Relaxed structures: GeSi5

Films of GeSi5 with (100) faces were cut to different thicknesses. Hydrogen caps every broken bond. Indices refer to the conventional cell of the ordered crystal (I-4m2). On the cubic axes of the simpler crystal in which Si and Ge aren't told apart, (100) is of the type {110}. The in-plane lattice was held at the bulk's, and all atoms relaxed.

The (100) surface of GeSi5 (I-4m2), 7.8 Å film, hydrogen-capped, relaxed in PBEsol (GPAW):
36
Lattice="3.8755 0 0 0 16.4165 0 0 0 21.3379" pbc="T T F"
H 1.938 0.847 6.468
H 0 8.754 6.534
H 0 3.245 6.564
H 1.938 6.354 6.579
H 1.938 11.864 6.588
H 0 14.123 6.571
Si 0 4.128 7.79
Si 1.938 5.459 7.796
Si 0 9.628 7.766
Si 1.938 10.956 7.795
Si 0 15.008 7.794
Ge 1.938 16.388 7.764
Si 1.938 1.405 9.681
Si 0 2.748 9.692
Si 1.938 6.813 9.711
Ge 0 8.218 9.704
Si 1.938 12.308 9.719
Si 0 13.659 9.714
Ge 1.938 0.01 11.633
Si 0 4.1 11.618
Si 1.938 5.451 11.624
Si 1.938 10.957 11.646
Si 0 15.021 11.627
Si 0 9.613 11.657
Si 0 2.747 13.542
Si 1.938 6.8 13.544
Si 1.938 12.337 13.548
Si 0 13.667 13.542
Si 1.938 1.42 13.572
Ge 0 8.18 13.574
H 1.938 0.546 14.803
H 0 3.655 14.75
H 1.938 5.914 14.767
H 1.938 11.454 14.774
H 0 14.563 14.759
H 0 9.055 14.87
